Relaxed structures from a DFT study of Mo on Ti's site in SrTiO3 (Pm-3m)

They can include metastable forms and reference structures, such as a clean host or a free molecule. Learned potentials proposed many of the starting structures, and made any amorphous part.

A periodic cell (MoO36Sr12Ti11, charge +2), relaxed in r2SCAN:
60
Lattice="3.9067 7.8133 3.9067 3.9067 3.9067 -7.8133 -3.9067 7.8133 -3.9067" pbc="T T T"
O 1.954 7.819 -9.764
Ti 1.961 9.715 -9.757
O 0.009 9.783 -9.769
O 1.952 13.674 -7.858
O 1.958 5.858 -7.814
Sr -0.002 7.812 -7.805
O 1.951 9.783 -7.819
Sr -0.026 11.697 -7.782
Sr 3.928 11.696 -7.79
O 1.972 3.907 -5.869
O -0.002 5.855 -5.855
Ti 1.89 5.854 -5.865
O 3.95 5.86 -5.866
O 1.966 7.806 -5.865
Ti -1.959 9.76 -5.921
Ti 1.947 9.766 -5.856
O 3.91 9.753 -5.856
Ti 5.849 9.81 -5.869
O 1.956 11.727 -5.873
O 0.008 13.68 -5.873
O 3.906 13.672 -5.872
Ti 5.858 13.67 -5.86
O 1.966 15.626 -5.881
O -1.965 7.813 -5.839
O -0.008 9.76 -5.849
Ti 1.956 13.679 -5.797
Sr 0.005 3.904 -3.908
O -1.959 5.874 -3.897
O 1.97 5.855 -3.916
Sr 0.029 7.793 -3.932
Sr 3.876 7.834 -3.881
O -1.953 9.768 -3.865
O 1.938 9.773 -3.899
O 5.864 9.752 -3.916
Sr 0.022 11.738 -3.937
Sr 3.897 11.719 -3.905
Sr 7.786 11.702 -3.932
O 1.952 13.678 -3.905
O 1.954 17.573 -3.909
O -0.005 5.874 -1.96
Ti 1.956 5.86 -1.958
O 1.94 7.82 -1.951
O -1.948 7.857 -1.954
Mo -1.954 9.765 -1.953
O -0.042 9.768 -1.95
O 3.908 9.77 -1.958
Ti 5.886 9.766 -1.982
O -1.957 11.676 -1.956
O -0.01 13.658 -1.953
O 0 1.953 -1.942
O 1.95 3.9 -1.944
Ti 2.012 9.772 -1.949
O 1.935 11.72 -1.944
Ti 1.923 13.672 -1.923
Sr -0.023 3.929 -0.023
O 1.955 5.844 0.004
Sr 3.905 7.814 -0.009
O 1.948 9.767 0
Sr 0.025 11.734 0.026
O 1.953 7.806 1.951

A periodic cell (MoO36Sr12Ti11, atomic moments summing to 1.8 μB), relaxed in r2SCAN:
60
Lattice="3.9067 7.8133 3.9067 3.9067 3.9067 -7.8133 -3.9067 7.8133 -3.9067" pbc="T T T"
O 1.954 5.857 -7.81
Sr 0.001 7.81 -7.811
O 1.956 9.745 -7.804
Sr -0.013 11.711 -7.8
O 1.949 13.674 -7.802
O 0.004 5.866 -5.853
Ti 1.93 5.857 -5.86
O 3.894 5.852 -5.865
O 1.947 7.814 -5.852
O 5.855 7.871 -5.86
Ti -1.953 9.765 -5.883
O -0.006 9.768 -5.859
Ti 1.957 9.766 -5.867
O 3.896 9.791 -5.853
Ti 5.856 9.762 -5.861
O 0.004 13.671 -5.861
O 3.9 13.672 -5.866
O 1.943 15.63 -5.85
O 5.858 15.614 -5.858
O 3.897 17.558 -5.858
O 1.94 11.718 -5.847
Ti 1.953 13.673 -5.838
O 1.951 1.955 -3.904
O 1.961 5.865 -3.912
Sr 0.012 7.807 -3.923
Sr 3.894 7.819 -3.892
O -1.951 9.765 -3.916
O 1.943 9.761 -3.901
O 5.865 9.789 -3.9
Sr 0.011 11.727 -3.921
Sr 3.906 11.722 -3.903
O 1.953 13.671 -3.908
O 1.964 3.908 -1.965
O 0.008 5.834 -1.96
Ti -1.95 5.864 -1.954
O -1.951 7.755 -1.954
O 1.957 7.811 -1.961
Mo -1.954 9.766 -1.953
Ti 1.975 9.768 -1.956
O 3.901 9.759 -1.961
Ti 5.875 9.765 -1.968
O 1.964 11.724 -1.964
O 0.007 13.694 -1.955
O 1.961 15.622 -1.962
O 0.004 1.953 -1.947
Ti 1.95 5.859 -1.948
O 0.011 9.774 -1.947
O 5.848 11.714 -1.943
Ti 1.937 13.674 -1.941
Sr -0.014 3.911 -0.014
O 1.949 5.88 -0.009
Sr 0.014 7.807 0.011
Sr 3.905 7.815 -0.004
O 1.951 9.768 -0.003
Sr 0.016 11.723 0.012
Sr 3.906 11.716 -0.006
O 1.947 13.65 -0.006
O 1.953 7.825 1.952
Ti 1.953 9.766 1.952
Sr 3.892 7.81 3.892

A periodic cell (MoO36Sr12Ti11, charge -2), relaxed in r2SCAN:
60
Lattice="3.9067 7.8133 3.9067 3.9067 3.9067 -7.8133 -3.9067 7.8133 -3.9067" pbc="T T T"
Ti 1.946 9.776 -9.767
Mo 1.941 13.673 -9.766
O -0.018 9.907 -9.664
Sr 3.873 7.828 -7.823
O 2.06 9.774 -7.806
Sr -0.035 11.693 -7.792
Sr 3.911 11.699 -7.801
O 1.819 13.656 -7.786
Sr 3.903 15.648 -7.788
O 3.875 5.714 -5.961
O -0.011 9.623 -5.977
O 3.898 13.52 -5.972
Ti 1.944 5.849 -5.856
O 2.083 7.815 -5.869
Ti 1.943 9.766 -5.867
Ti 5.841 9.758 -5.86
Ti 1.93 13.673 -5.873
Ti 5.845 13.673 -5.861
O 2.094 15.629 -5.867
O -0.017 6.016 -5.754
O 5.703 7.844 -5.839
Ti -1.959 9.763 -5.849
O 3.892 9.921 -5.755
O 1.782 11.715 -5.835
O 5.694 15.617 -5.84
O 2.046 5.883 -3.906
Sr 0.007 7.801 -3.922
Sr 3.87 7.82 -3.892
O 1.835 9.744 -3.908
O -1.842 9.784 -3.934
O 5.961 9.799 -3.898
Sr 0.008 11.741 -3.927
Sr 3.889 11.73 -3.899
Sr 7.788 11.698 -3.93
O 2.054 13.679 -3.904
O 5.739 13.653 -3.908
Sr 3.89 15.611 -3.909
O -0.008 5.706 -2.061
O 3.902 9.612 -2.065
O -0.004 13.532 -2.057
O 2.102 3.913 -1.978
O -1.823 7.783 -1.971
Ti 1.937 9.773 -1.958
Ti 5.85 9.76 -1.955
O 2.098 11.719 -1.977
Ti 1.936 13.674 -1.954
Ti 1.937 5.856 -1.946
O 1.799 7.814 -1.944
O 0.007 9.913 -1.853
O 5.693 11.722 -1.929
O 1.789 15.624 -1.947
O -0.01 2.106 -1.842
O 3.896 6.006 -1.838
O 1.824 5.851 -0.008
Sr 3.894 7.826 0.004
O 2.054 9.787 -0.002
O 5.735 9.761 -0.007
Sr 3.895 11.705 -0.005
O 1.831 13.642 -0.012
O 2.098 7.823 1.931

A periodic cell (MoO36Sr12Ti11, charge -2, atomic moments summing to 1.8 μB), relaxed in r2SCAN:
60
Lattice="3.9067 7.8133 3.9067 3.9067 3.9067 -7.8133 -3.9067 7.8133 -3.9067" pbc="T T T"
Sr 3.888 7.811 -7.827
O 1.966 9.753 -7.812
Sr -0.019 11.71 -7.806
O 1.946 13.67 -7.757
O -0.01 5.874 -5.853
Ti 1.955 5.858 -5.856
O 3.847 5.854 -5.863
O 1.939 7.817 -5.856
O 5.858 7.867 -5.857
Ti -1.95 9.764 -5.857
O 0.004 9.769 -5.886
Ti 1.956 9.767 -5.864
O 3.903 9.787 -5.866
Ti 5.857 9.761 -5.861
Ti 1.948 13.674 -5.862
O 3.908 13.666 -5.854
O 5.854 15.618 -5.86
O 3.9 17.567 -5.863
O 1.94 11.715 -5.847
O -0.005 13.67 -5.835
O 1.951 15.628 -5.847
O -1.947 9.768 -3.963
O 1.954 1.962 -3.915
O 1.934 5.868 -3.902
Sr 0.011 7.804 -3.923
Sr 3.893 7.822 -3.892
O 1.97 9.758 -3.912
O 5.87 9.782 -3.903
Sr 0.017 11.729 -3.916
Sr 3.905 11.728 -3.9
Sr 7.795 11.718 -3.92
O 1.952 13.664 -3.898
O 5.844 13.672 -3.912
Sr 3.9 15.616 -3.907
O 1.965 3.91 -1.968
Ti -1.953 5.865 -1.954
O -1.951 7.759 -1.956
O 1.965 7.808 -1.959
Mo -1.954 9.767 -1.954
O 0.058 9.771 -1.951
Ti 1.951 9.767 -1.959
O 3.916 9.751 -1.961
Ti 5.861 9.765 -1.954
O 1.974 11.721 -1.96
O 0.005 13.687 -1.951
Ti 1.951 13.673 -1.953
O 1.953 15.624 -1.967
O 0.002 5.838 -1.948
Ti 1.95 5.859 -1.95
O 5.838 11.717 -1.948
O 1.94 5.872 -0.003
Sr 0.019 7.814 0.015
Sr 3.91 7.822 -0.002
O 1.968 9.766 0.004
Sr 0.019 11.721 0.015
Sr 3.906 11.71 -0.009
O 1.943 13.657 -0.005
O 3.902 9.772 1.947
O 1.96 7.821 1.954
Ti 1.952 9.766 1.952

A periodic cell (MoO36Sr12Ti11, charge -4), relaxed in r2SCAN:
60
Lattice="3.9067 7.8133 3.9067 3.9067 3.9067 -7.8133 -3.9067 7.8133 -3.9067" pbc="T T T"
O -0.005 9.885 -9.845
O 2.073 11.686 -9.607
O 2.022 6.041 -7.816
Sr 0.018 7.812 -7.794
Sr 3.894 7.829 -7.822
O 1.895 9.599 -7.806
Sr -0.003 11.723 -7.796
O 2.012 13.835 -7.763
Sr 3.919 15.649 -7.796
O 1.824 11.721 -6.005
O -0.006 6.023 -5.919
Ti 1.966 9.774 -5.856
Ti 5.856 9.764 -5.862
O 3.907 9.911 -5.933
Ti 1.949 13.689 -5.874
O 3.861 5.749 -5.797
Ti 1.983 5.859 -5.838
O 0.014 9.646 -5.795
Ti -1.933 9.765 -5.83
O 3.915 13.542 -5.781
O 2.081 7.828 -5.671
O 6.003 11.744 -5.675
O 2.091 15.631 -5.676
O 2.044 2.147 -3.913
Sr 0.009 3.909 -3.893
O 1.888 5.702 -3.894
O -1.881 6.023 -3.91
Sr -3.894 7.797 -3.896
Sr 0.006 7.802 -3.929
Sr 3.904 7.83 -3.859
O -2.01 9.623 -3.945
O 5.79 9.621 -3.888
O 2.054 9.937 -3.901
Sr 0.026 11.733 -3.919
Sr 3.911 11.742 -3.911
O 1.9 13.49 -3.881
O 1.842 7.816 -2.128
O 5.723 11.727 -2.106
O 1.831 15.636 -2.129
O 0.004 2.091 -2.028
O 3.91 5.992 -1.981
Ti 1.937 9.785 -1.958
O 0.059 9.896 -2.016
O 0.015 5.735 -1.873
Ti -1.938 5.875 -1.938
Ti 1.958 5.868 -1.94
O 3.932 9.621 -1.855
Mo -1.947 9.77 -1.949
Ti 5.869 9.771 -1.946
O 0.02 13.568 -1.868
Ti 1.961 13.68 -1.943
O 2.094 3.919 -1.796
O 2.1 11.727 -1.778
O 2.014 6.042 0.007
Sr 0.023 7.817 0.024
Sr 3.894 7.822 -0.004
O 1.894 9.591 0.015
O 1.851 3.952 1.816
O 1.831 11.715 1.786
Ti 1.957 9.779 1.957

A periodic cell (MoO36Sr12Ti11, charge -1, atomic moments summing to 2.7 μB), relaxed in r2SCAN:
60
Lattice="3.9067 7.8133 3.9067 3.9067 3.9067 -7.8133 -3.9067 7.8133 -3.9067" pbc="T T T"
O 1.971 9.754 -7.81
Sr -0.016 11.706 -7.807
O 1.936 13.668 -7.762
Ti 1.959 5.858 -5.857
O 3.851 5.852 -5.867
O 1.942 7.817 -5.857
O 5.854 7.862 -5.854
Ti -1.95 9.764 -5.855
O 0.004 9.768 -5.888
Ti 1.955 9.766 -5.863
O 3.902 9.789 -5.859
Ti 1.949 13.674 -5.865
O 3.91 13.666 -5.863
O 5.851 15.617 -5.857
O 3.898 17.568 -5.855
O -0.009 5.877 -5.846
O 1.938 11.714 -5.842
O -0.006 13.67 -5.833
O 1.953 15.628 -5.85
O -1.938 9.771 -3.959
O 1.944 5.871 -3.902
Sr 0.009 7.801 -3.922
Sr 3.896 7.825 -3.892
O 1.961 9.755 -3.912
O 5.871 9.786 -3.9
Sr 0.015 11.733 -3.914
Sr 3.905 11.729 -3.901
O 1.959 13.666 -3.9
O 5.839 13.671 -3.911
Sr 3.9 15.617 -3.906
O -0.004 1.96 -1.951
O 1.967 3.911 -1.972
O 0.003 5.837 -1.955
Ti -1.952 5.865 -1.952
Ti 1.95 5.859 -1.951
O -1.949 7.764 -1.96
O 1.962 7.808 -1.957
O 3.914 9.749 -1.967
Mo -1.954 9.766 -1.954
Ti 1.946 9.768 -1.958
Ti 5.861 9.766 -1.954
O 1.977 11.721 -1.962
O 0.007 13.684 -1.959
Ti 1.951 13.673 -1.953
O 1.952 15.624 -1.964
O 0.054 9.773 -1.947
O 5.835 11.717 -1.945
Sr -0.015 3.906 -0.015
O 1.934 5.872 -0.004
Sr 0.013 7.813 0.014
Sr 3.912 7.822 -0.001
O 1.972 9.769 0.004
O 5.854 9.772 -0.007
Sr 0.014 11.726 0.014
Sr 3.907 11.71 -0.007
O 1.94 13.652 -0.007
Ti 1.951 5.854 1.952
O 1.96 7.822 1.95
Ti 1.953 9.766 1.953
Sr 3.891 7.806 3.892

A periodic cell (MoO36Sr12Ti11, charge +1, atomic moments summing to 0.9 μB), relaxed in r2SCAN:
60
Lattice="3.9067 7.8133 3.9067 3.9067 3.9067 -7.8133 -3.9067 7.8133 -3.9067" pbc="T T T"
O 0.008 9.765 -9.77
Mo 1.952 13.673 -9.767
O 1.971 5.856 -7.809
O 1.957 9.75 -7.807
Sr -0.017 11.706 -7.793
Sr 3.919 11.705 -7.794
O 1.947 13.677 -7.796
Sr 3.921 15.633 -7.792
O 1.982 3.915 -5.852
Ti 1.893 5.855 -5.861
O 3.963 5.859 -5.863
O 1.974 7.8 -5.858
Ti -1.959 9.764 -5.888
O -0.003 9.752 -5.865
Ti 1.945 9.766 -5.863
O 3.908 9.77 -5.85
Ti 5.844 9.783 -5.867
O 3.906 13.671 -5.856
Ti 5.858 13.672 -5.86
O 5.859 15.623 -5.859
O 1.948 11.713 -5.848
Ti 1.956 13.674 -5.832
O 1.96 15.638 -5.847
O 1.955 1.961 -3.908
Sr 0.008 3.903 -3.899
O 1.972 5.869 -3.916
Sr 0.017 7.803 -3.923
Sr 3.888 7.822 -3.891
O -1.947 9.762 -3.925
O 1.933 9.757 -3.898
O 5.861 9.785 -3.9
Sr 0.015 11.733 -3.928
Sr 3.896 11.722 -3.915
O 1.95 13.665 -3.906
Sr 3.898 15.625 -3.908
O 1.958 3.913 -1.966
O -0.002 5.855 -1.963
Ti 1.959 5.859 -1.95
O -1.951 7.794 -1.953
O 1.931 7.826 -1.957
O -0.057 9.766 -1.951
Ti 2.012 9.77 -1.953
O 3.902 9.778 -1.956
Ti 5.891 9.764 -1.971
O 1.924 11.711 -1.962
O -0.009 13.674 -1.951
O 3.911 13.661 -1.951
O 1.946 15.614 -1.967
Ti -1.94 5.842 -1.947
O 3.909 5.874 -1.949
Ti 1.92 13.674 -1.936
Sr -0.015 3.92 -0.019
O 1.948 5.876 -0.007
Sr 3.913 7.813 0
O 1.934 9.77 -0.006
O 1.951 13.654 -0.007
O 3.906 9.768 1.948
O 1.951 3.925 1.952
O 1.953 7.816 1.951
Sr 3.89 7.806 3.885

A periodic cell (MoO36Sr12Ti11, charge -1, atomic moments summing to 2.7 μB), relaxed in r2SCAN:
60
Lattice="3.9067 7.8133 3.9067 3.9067 3.9067 -7.8133 -3.9067 7.8133 -3.9067" pbc="T T T"
O -0.011 9.898 -9.829
Mo 1.951 13.672 -9.763
Sr 3.885 7.806 -7.818
O 1.907 9.849 -7.807
Sr -0.008 11.699 -7.808
O 2.006 13.565 -7.757
Sr 3.916 15.63 -7.797
Ti 1.958 5.85 -5.852
O -0.011 6.015 -5.913
O 2.077 7.814 -5.941
Ti -1.958 9.768 -5.851
Ti 1.95 9.766 -5.86
Ti 5.848 9.758 -5.856
O 3.9 9.923 -5.916
Ti 1.948 13.669 -5.865
Ti 5.856 13.673 -5.86
O 2.09 15.625 -5.943
O 3.848 5.706 -5.793
O 5.712 7.862 -5.755
O 0.002 9.633 -5.821
O 3.908 13.523 -5.788
O 5.709 15.616 -5.759
O 1.807 11.713 -5.748
O -2.008 9.87 -3.956
O 1.873 5.957 -3.899
Sr 0.007 7.808 -3.923
Sr 3.894 7.817 -3.887
O 2.024 9.663 -3.909
O 5.8 9.884 -3.896
Sr 0 11.74 -3.908
Sr 3.906 11.723 -3.9
Sr 7.796 11.717 -3.92
O 5.904 13.572 -3.908
O 1.889 13.764 -3.897
Sr 3.895 15.624 -3.906
O 2.012 17.488 -3.911
O 2.097 3.911 -2.057
O -1.808 7.761 -2.052
O 2.111 11.723 -2.051
O -0.007 2.1 -2.018
Ti -1.949 5.864 -1.954
O 3.899 5.991 -1.989
Ti 1.946 9.771 -1.959
Ti 5.86 9.762 -1.952
O 0.054 9.917 -2.015
Ti 1.947 13.674 -1.953
O 0.002 5.697 -1.891
Ti 1.949 5.857 -1.949
O 1.822 7.807 -1.865
O 3.912 9.607 -1.894
O 5.693 11.713 -1.851
O 0.005 13.544 -1.884
O 1.814 15.625 -1.865
O 1.995 5.775 0
Sr 0.014 7.814 0.008
Sr 3.91 7.815 0.002
O 1.9 9.866 0.007
Sr 3.9 11.708 -0.002
O 2.008 13.554 -0.004
O 2.095 7.821 1.858

A periodic cell (MoO78Sr26Ti25, charge +2), relaxed in r2SCAN:
130
Lattice="11.72 3.9067 0 0 11.72 -3.9067 3.9067 0 11.72" pbc="T T T"
O 0.003 5.863 -1.955
O 5.856 7.823 -1.953
Ti 1.962 9.698 -1.951
O 3.896 9.789 -1.95
Ti 5.863 9.774 -1.954
O 7.81 9.784 -1.957
Ti 9.765 9.769 -1.96
O 5.838 11.736 -1.951
O 9.771 11.728 -1.96
O 1.953 11.768 -1.951
O 7.806 13.684 -1.955
Ti 9.795 13.674 -1.956
O 11.726 13.694 -1.954
O 1.955 7.818 -1.942
O 1.953 1.952 0.048
O 5.835 1.957 0.009
Sr 3.936 3.933 -0.03
Sr 7.807 3.904 -0.017
O 1.955 5.839 0.008
O 5.861 5.862 0.004
O 9.785 5.859 0.009
Sr 3.921 7.818 0.001
Sr 7.801 7.825 -0.005
Sr 11.688 7.842 -0.027
O 1.949 9.786 -0.007
O 5.86 9.768 0.004
O 9.767 9.764 -0.003
Sr 3.937 11.685 0.028
Sr 7.826 11.707 0.006
Sr 11.703 11.716 0
O 9.763 13.672 -0.003
Ti 5.924 1.954 1.942
O 9.784 3.913 1.949
O 1.949 7.807 1.942
O 7.805 13.667 1.948
Mo 1.951 1.952 1.954
O 3.857 1.954 1.954
O 1.952 3.857 1.951
O 5.838 3.899 1.959
O 3.897 5.839 1.953
O 7.817 5.848 1.955
Ti 1.941 5.925 1.952
Ti 5.826 5.858 1.956
Ti 9.699 5.855 1.966
O 11.767 5.857 1.953
O 5.854 7.805 1.961
O 9.785 7.796 1.952
O 7.816 9.748 1.958
O 11.729 9.742 1.95
Ti 1.948 9.795 1.953
O 3.903 9.763 1.956
Ti 5.862 9.762 1.961
Ti 9.764 9.758 1.955
O 5.859 11.716 1.957
O 9.77 11.71 1.955
Ti 9.761 13.668 1.956
O 11.716 13.67 1.952
O 1.953 1.952 3.858
O 5.84 1.953 3.898
Sr 3.93 3.938 3.937
Sr 7.816 3.907 3.924
Sr 11.687 3.878 3.936
O 1.955 5.841 3.892
O 5.861 5.859 3.91
O 9.788 5.856 3.898
Sr 3.91 7.825 3.918
Sr 7.805 7.818 3.92
Sr 11.69 7.841 3.938
O 5.86 9.77 3.917
O 9.77 9.761 3.906
Sr 3.907 11.703 3.909
Sr 7.82 11.706 3.898
Sr 11.707 11.728 3.914
O 9.752 13.672 3.91
O 13.667 13.679 3.898
O 1.951 0.007 5.84
O 3.899 1.948 5.838
Ti 5.857 1.947 5.828
O 11.734 5.857 5.842
O 13.677 7.802 5.837
O 13.671 11.717 5.845
O 5.859 3.903 5.862
O 9.769 3.903 5.86
O 3.91 5.859 5.859
Ti 5.867 5.861 5.863
O 7.822 5.86 5.856
Ti 9.771 5.86 5.863
Ti 13.674 5.868 5.929
O 5.861 7.816 5.875
O 9.772 7.812 5.859
O 3.902 9.769 5.862
Ti 5.86 9.764 5.867
O 7.812 9.768 5.865
Ti 9.766 9.765 5.86
O 11.721 9.764 5.856
Ti 13.675 9.767 5.853
O 5.857 11.73 5.884
O 9.76 11.721 5.861
Ti 9.757 13.675 5.858
O 11.709 13.675 5.863
Ti 13.664 13.673 5.856
O 5.849 1.95 7.819
Sr 3.907 3.921 7.81
Sr 7.822 3.912 7.799
Sr 11.708 3.902 7.829
O 5.866 5.854 7.821
O 9.779 5.862 7.811
O 13.685 5.862 7.808
Sr 3.902 7.801 7.803
Sr 7.825 7.805 7.806
Sr 11.714 7.824 7.824
O 5.857 9.785 7.829
O 9.765 9.772 7.814
O 13.672 9.762 7.803
Sr 7.842 11.688 7.783
Sr 11.727 11.716 7.799
O 13.67 13.675 7.81
Sr 15.601 15.593 7.785
Ti 5.857 1.941 9.698
O 3.914 1.955 9.788
O 7.798 1.956 9.784
O 5.86 3.898 9.787
O 9.762 3.911 9.768
O 13.674 3.91 9.763
Ti 5.863 5.829 9.768
O 7.816 5.864 9.769
Ti 9.772 5.867 9.767
O 11.728 5.865 9.774
Ti 13.677 5.862 9.799
O 13.674 7.816 9.763

A periodic cell (MoO78Sr26Ti25, charge -1, atomic moments summing to 2.7 μB), relaxed in r2SCAN:
130
Lattice="11.72 3.9067 0 0 11.72 -3.9067 3.9067 0 11.72" pbc="T T T"
O 1.952 7.807 -1.96
Ti 1.949 9.769 -1.953
O 3.913 9.754 -1.956
Ti 5.856 9.771 -1.952
O 7.815 9.754 -1.954
Ti 9.761 9.77 -1.96
O 11.716 9.758 -1.951
O 1.954 11.685 -1.959
O 5.869 11.71 -1.957
O 7.821 13.664 -1.957
Ti 9.763 13.678 -1.955
O 11.716 13.663 -1.955
O 9.763 11.715 -1.949
O 1.96 1.954 -0.037
Sr 3.923 3.926 -0.015
Sr 7.815 3.909 0.002
O 1.948 5.866 -0.003
O 5.854 5.857 -0.003
O 9.753 5.861 -0.004
Sr 3.905 7.813 0.002
Sr 7.812 7.81 0
Sr 11.703 7.829 -0.019
O 1.956 9.762 0.004
O 5.86 9.767 -0.002
O 9.767 9.767 0.002
Sr 3.923 11.703 0.018
Sr 7.817 11.723 0
Sr 11.72 11.723 -0.002
O 9.773 13.677 0.003
O 5.865 7.819 1.948
O 5.859 11.721 1.946
Mo 1.954 1.954 1.953
O 3.947 1.952 1.956
Ti 5.86 1.953 1.956
O 1.952 3.943 1.958
O 5.872 3.911 1.951
O 9.756 3.903 1.956
Ti 1.955 5.86 1.953
O 3.91 5.872 1.953
Ti 5.864 5.857 1.954
O 7.806 5.871 1.955
Ti 9.769 5.859 1.951
O 11.681 5.86 1.952
O 1.953 7.821 1.96
O 9.76 7.823 1.956
Ti 1.953 9.763 1.95
O 3.91 9.774 1.951
Ti 5.867 9.762 1.96
O 7.813 9.779 1.953
Ti 9.772 9.762 1.952
O 11.713 9.781 1.956
O 9.761 11.725 1.956
Ti 9.763 13.669 1.959
O 11.721 13.681 1.95
O 13.673 15.624 1.966
O 1.947 1.952 3.944
O 5.875 1.951 3.91
Sr 3.927 3.922 3.921
Sr 7.811 3.905 3.904
Sr 11.704 3.887 3.923
O 5.853 5.859 3.906
O 9.755 5.862 3.914
Sr 3.907 7.816 3.902
Sr 7.809 7.811 3.903
Sr 11.705 7.827 3.921
O 5.863 9.763 3.902
O 9.768 9.766 3.909
O 13.672 9.775 3.916
Sr 3.906 11.723 3.904
Sr 7.81 11.723 3.902
Sr 11.723 11.725 3.905
O 9.78 13.675 3.906
O 13.677 13.668 3.911
O 5.858 7.812 5.846
O 5.862 11.714 5.849
O 3.911 1.956 5.865
Ti 5.857 1.952 5.863
O 7.818 1.96 5.868
O 5.856 3.91 5.85
O 9.766 3.909 5.859
O 3.906 5.859 5.861
Ti 5.865 5.866 5.864
O 7.808 5.862 5.864
Ti 9.768 5.857 5.855
O 11.711 5.863 5.872
Ti 13.674 5.857 5.857
O 9.766 7.815 5.859
O 13.673 7.819 5.872
O 3.908 9.768 5.858
Ti 5.858 9.772 5.864
O 7.815 9.767 5.861
Ti 9.767 9.765 5.86
O 11.718 9.764 5.859
Ti 13.677 9.76 5.856
O 9.766 11.718 5.86
O 13.675 11.721 5.874
Ti 9.762 13.677 5.864
O 11.724 13.673 5.856
Ti 13.668 13.669 5.854
O 5.864 1.952 7.806
Sr 3.91 3.904 7.815
Sr 7.807 3.908 7.811
Sr 11.724 3.908 7.816
O 5.856 5.866 7.809
O 9.751 5.859 7.815
O 13.669 5.861 7.82
Sr 3.906 7.811 7.817
Sr 7.81 7.808 7.817
Sr 11.723 7.809 7.818
O 5.861 9.758 7.803
O 9.766 9.766 7.811
O 13.672 9.77 7.818
Sr 7.829 11.705 7.799
Sr 11.725 11.722 7.815
O 9.777 13.671 7.806
O 13.681 13.676 7.813
Sr 15.607 15.611 7.798
O 3.903 1.95 9.761
Ti 5.86 1.957 9.769
O 7.822 1.951 9.754
O 5.86 3.91 9.755
O 9.765 3.906 9.768
O 13.678 3.904 9.774
Ti 5.859 5.866 9.772
O 7.812 5.854 9.772
Ti 9.769 5.866 9.763
O 11.715 5.853 9.76
Ti 13.678 5.86 9.763
O 9.772 7.808 9.765
O 13.675 7.812 9.774

A periodic cell (MoO78Sr26Ti25, charge +1, atomic moments summing to 0.9 μB), relaxed in r2SCAN:
130
Lattice="11.72 3.9067 0 0 11.72 -3.9067 3.9067 0 11.72" pbc="T T T"
O -0.001 5.864 -1.955
O 1.954 7.816 -1.961
O 5.862 7.818 -1.954
Ti 1.963 9.738 -1.954
O 3.905 9.776 -1.953
Ti 5.863 9.768 -1.955
O 7.81 9.785 -1.952
Ti 9.766 9.769 -1.961
O 1.953 11.71 -1.954
O 5.835 11.733 -1.956
O 7.809 13.69 -1.956
Ti 9.797 13.671 -1.956
O 11.725 13.679 -1.953
O 9.767 11.73 -1.948
O 1.956 1.953 -0.012
O 5.829 1.955 0.009
Sr 3.924 3.935 -0.036
Sr 7.813 3.907 -0.022
O 1.953 5.869 -0.005
O 5.861 5.856 0.003
O 9.796 5.859 0.012
Sr 3.905 7.818 -0.003
Sr 7.806 7.825 -0.009
Sr 11.696 7.845 -0.03
O 1.951 9.76 0.005
O 5.859 9.767 -0.001
O 9.768 9.765 0.001
Sr 3.93 11.687 0.03
Sr 7.823 11.707 0.01
Sr 11.719 11.718 0.003
O 9.765 13.678 -0.003
Ti 5.927 1.953 1.95
O 5.86 7.803 1.947
O 5.863 11.716 1.947
O 7.808 13.671 1.938
Mo 1.953 1.954 1.953
O 3.846 1.956 1.953
O 1.952 3.917 1.952
O 5.829 3.898 1.95
O 9.795 3.914 1.956
O 7.816 5.843 1.954
Ti 1.939 5.891 1.954
O 3.899 5.855 1.952
Ti 5.825 5.861 1.955
Ti 9.698 5.856 1.956
O 11.779 5.856 1.953
O 1.95 7.812 1.962
O 9.791 7.798 1.955
O 7.817 9.748 1.952
Ti 1.95 9.774 1.955
O 3.907 9.762 1.955
Ti 5.862 9.762 1.96
Ti 9.764 9.764 1.954
O 11.721 9.757 1.952
O 9.765 11.715 1.955
Ti 9.764 13.671 1.956
O 11.715 13.672 1.953
O 13.674 15.622 1.964
O 1.95 1.954 3.917
O 5.832 1.952 3.894
Sr 3.925 3.935 3.939
Sr 7.811 3.906 3.928
Sr 11.701 3.879 3.942
O 5.861 5.853 3.899
O 9.797 5.858 3.897
Sr 3.903 7.823 3.916
Sr 7.803 7.823 3.919
Sr 11.697 7.841 3.939
O 5.862 9.761 3.9
O 9.77 9.762 3.906
O 13.672 9.771 3.912
Sr 3.906 11.709 3.908
Sr 7.812 11.712 3.903
Sr 11.718 11.725 3.913
O 9.757 13.674 3.908
O 13.664 13.671 3.913
O 7.82 5.859 5.844
O 5.862 7.81 5.846
O 5.859 11.717 5.846
O 3.902 1.948 5.851
Ti 5.857 1.951 5.852
O 5.86 3.904 5.851
O 9.767 3.906 5.859
O 3.909 5.859 5.857
Ti 5.863 5.867 5.863
Ti 9.77 5.86 5.864
O 11.725 5.859 5.857
Ti 13.673 5.861 5.888
O 9.769 7.811 5.858
O 13.675 7.816 5.874
O 3.904 9.768 5.861
Ti 5.859 9.768 5.862
O 7.815 9.766 5.86
Ti 9.767 9.765 5.86
O 11.718 9.766 5.86
Ti 13.675 9.764 5.857
O 9.762 11.721 5.86
O 13.671 11.723 5.872
Ti 9.76 13.675 5.856
O 11.712 13.677 5.874
Ti 13.669 13.668 5.855
O 5.854 1.953 7.805
Sr 3.909 3.918 7.81
Sr 7.812 3.912 7.807
Sr 11.718 3.904 7.82
O 5.869 5.865 7.807
O 9.775 5.861 7.813
O 13.679 5.86 7.822
Sr 3.91 7.804 7.803
Sr 7.814 7.809 7.809
Sr 11.721 7.82 7.817
O 5.86 9.762 7.807
O 9.764 9.77 7.814
O 13.672 9.773 7.819
Sr 7.835 11.69 7.78
Sr 11.73 11.709 7.798
O 13.671 13.681 7.82
Sr 15.608 15.596 7.779
Ti 5.859 1.952 9.738
O 3.91 1.957 9.774
O 7.807 1.956 9.768
O 5.858 3.912 9.756
O 9.765 3.908 9.768
O 13.673 3.909 9.774
Ti 5.862 5.855 9.768
O 7.817 5.863 9.768
Ti 9.768 5.864 9.766
O 11.725 5.862 9.783
Ti 13.677 5.86 9.773
O 13.671 7.816 9.772
